Relaxed structures: W2Mo2BP

A uniaxial stress strained W2Mo2BP along [100]. Positive strain is tensile. Indices refer to the conventional cell of the ordered crystal (P21). The atoms and the rest of the lattice relaxed, so that the only stress is the imposed one.

W2Mo2BP (P21), relaxed in PBEsol (GPAW):
{"group": "P2_1", "cell": {"a": 5.508, "b": 4.976, "c": 6.297, "beta": 106.25}, "sites": [["B", "2a", 0.3143, 0.9149, 0.4523], ["Mo", "2a", 0.041, 0.7483, 0.6283], ["Mo", "2a", 0.3815, 0.2486, 0.2352], ["P", "2a", 0.3298, 0.5898, 0.9565], ["W", "2a", 0.0392, 0.7529, 0.1451], ["W", "2a", 0.3871, 0.2455, 0.7022]]}

W2Mo2BP (P21), +0.5% uniaxial strain along [100], relaxed in r2SCAN (VASP):
{"group": "P2_1", "cell": {"a": 5.561, "b": 5.028, "c": 6.291, "beta": 106.2}, "sites": [["B", "2a", 0.316, 0.9155, 0.4524], ["Mo", "2a", 0.0392, 0.7475, 0.6281], ["Mo", "2a", 0.3824, 0.2484, 0.2335], ["P", "2a", 0.3279, 0.5897, 0.9561], ["W", "2a", 0.0389, 0.7544, 0.144], ["W", "2a", 0.3875, 0.2444, 0.7048]]}

W2Mo2BP (P21), +0.5% uniaxial strain along [100], relaxed in PBEsol (GPAW):
{"group": "P2_1", "cell": {"a": 5.536, "b": 4.968, "c": 6.289, "beta": 106.29}, "sites": [["B", "2a", 0.3141, 0.9141, 0.4522], ["Mo", "2a", 0.0406, 0.7485, 0.6284], ["Mo", "2a", 0.3819, 0.2484, 0.2352], ["P", "2a", 0.3294, 0.5907, 0.9565], ["W", "2a", 0.0388, 0.7527, 0.1449], ["W", "2a", 0.387, 0.2455, 0.7022]]}

W2Mo2BP (P21), +1% uniaxial strain along [100], relaxed in r2SCAN (VASP):
{"group": "P2_1", "cell": {"a": 5.589, "b": 5.02, "c": 6.284, "beta": 106.26}, "sites": [["B", "2a", 0.3157, 0.9149, 0.4523], ["Mo", "2a", 0.0387, 0.7478, 0.6282], ["Mo", "2a", 0.3827, 0.2482, 0.2334], ["P", "2a", 0.3275, 0.5906, 0.9561], ["W", "2a", 0.0384, 0.7541, 0.1438], ["W", "2a", 0.3874, 0.2446, 0.7047]]}

W2Mo2BP (P21), +1% uniaxial strain along [100], relaxed in PBEsol (GPAW):
{"group": "P2_1", "cell": {"a": 5.563, "b": 4.96, "c": 6.281, "beta": 106.33}, "sites": [["B", "2a", 0.314, 0.9133, 0.4521], ["Mo", "2a", 0.0402, 0.7488, 0.6284], ["Mo", "2a", 0.3822, 0.2482, 0.235], ["P", "2a", 0.3289, 0.5917, 0.9565], ["W", "2a", 0.0384, 0.7525, 0.1447], ["W", "2a", 0.3869, 0.2456, 0.7022]]}

W2Mo2BP (P21), +1.5% uniaxial strain along [100], relaxed in r2SCAN (VASP):
{"group": "P2_1", "cell": {"a": 5.616, "b": 5.012, "c": 6.276, "beta": 106.31}, "sites": [["B", "2a", 0.3156, 0.9142, 0.4522], ["Mo", "2a", 0.0383, 0.748, 0.6283], ["Mo", "2a", 0.3831, 0.248, 0.2333], ["P", "2a", 0.327, 0.5915, 0.9561], ["W", "2a", 0.038, 0.7537, 0.1436], ["W", "2a", 0.3873, 0.2447, 0.7047]]}

W2Mo2BP (P21), +1.5% uniaxial strain along [100], relaxed in PBEsol (GPAW):
{"group": "P2_1", "cell": {"a": 5.591, "b": 4.952, "c": 6.273, "beta": 106.37}, "sites": [["B", "2a", 0.3138, 0.9126, 0.452], ["Mo", "2a", 0.0398, 0.749, 0.6284], ["Mo", "2a", 0.3826, 0.248, 0.2349], ["P", "2a", 0.3285, 0.5926, 0.9565], ["W", "2a", 0.0381, 0.7522, 0.1444], ["W", "2a", 0.3867, 0.2457, 0.7021]]}

W2Mo2BP (P21), +1.5% uniaxial strain along [100], other dimensions held, relaxed in r2SCAN (VASP):
{"group": "P2_1", "cell": {"a": 5.616, "b": 5.035, "c": 6.307, "beta": 106.38}, "sites": [["B", "2a", 0.3156, 0.9153, 0.4522], ["Mo", "2a", 0.0382, 0.7473, 0.628], ["Mo", "2a", 0.3833, 0.2481, 0.2334], ["P", "2a", 0.327, 0.5904, 0.9561], ["W", "2a", 0.0384, 0.7544, 0.1437], ["W", "2a", 0.3876, 0.2446, 0.7048]]}

W2Mo2BP (P21), +1.5% uniaxial strain along [100], other dimensions held, relaxed in PBEsol (GPAW):
{"group": "P2_1", "cell": {"a": 5.591, "b": 4.976, "c": 6.305, "beta": 106.48}, "sites": [["B", "2a", 0.3138, 0.9139, 0.452], ["Mo", "2a", 0.0398, 0.7488, 0.6283], ["Mo", "2a", 0.3829, 0.2478, 0.235], ["P", "2a", 0.3283, 0.5912, 0.9565], ["W", "2a", 0.0385, 0.7526, 0.1447], ["W", "2a", 0.387, 0.2457, 0.7023]]}
